ZrNbZn2 (Amm2)

ZrNbZn2 was modelled from ZrNbCu2 (Pm; itself made from CuZr by substitution) by replacing Cu by Zn.

We optimised the atoms and lattice with plane-wave r2SCAN in VASP, keeping the symmetry. For comparison we relaxed it with PBE (VASP) and the machine-learned potential PET-OMat-S.

Computing times, on virtual CPUs of a shared server
Method | k-points | One run
r2SCAN (VASP) | 12×9×12 | 3 min on 4 CPUs
PBE (VASP) | 12×9×12 | 4 min on 1 CPU
PET-OMat-S | n/a | under 1 s on 1 CPU
One run is the wall time to compute the 4-atom cell from scratch, at fixed geometry with those k-points, plus any analysis of its bands, orbitals and charges, which differs between methods.

The density of states is a broadened average over interpolated bands, and can be 20% or more from the value at the Fermi level itself. The Fermi velocity is from interpolated bands, which at times puts it 10 to 20% too low.

data_ZrNbZn2
_symmetry_space_group_name_H-M 'Amm2'
_symmetry_Int_Tables_number 38
_cell_length_a 4.059
_cell_length_b 3.214
_cell_length_c 10.724
_cell_angle_alpha 90
_cell_angle_beta 90
_cell_angle_gamma 90
loop_
_atom_site_label
_atom_site_fract_x
_atom_site_fract_y
_atom_site_fract_z
Zn1 0.5 0 0.5648
Zn2 0 0 0.4313
Zr1 0 0 0.1705
Nb1 0.5 0 0.8333

Formation energy (eV/atom): r2SCAN gives −0.114, PBE gives −0.074, PET-OMat-S gives −0.096
Volume per atom (Å³): r2SCAN gives 17.49, PBE gives 17.75, PET-OMat-S gives 17.72
Bulk modulus (GPa): PET-OMat-S gives 110
Density of states at E_F (states/eV per atom): r2SCAN gives 0.94, PBE gives 1.13
Mean Fermi velocity (10⁵ m/s): r2SCAN gives 3.2, PBE gives 2.8

It has no band gap in r2SCAN, and the states at the Fermi level are mainly Nb d and Zr d.

At 0 K, PET-OMat-S finds it unstable, with imaginary vibration in a supercell of 64 atoms (down to 49i cm⁻¹).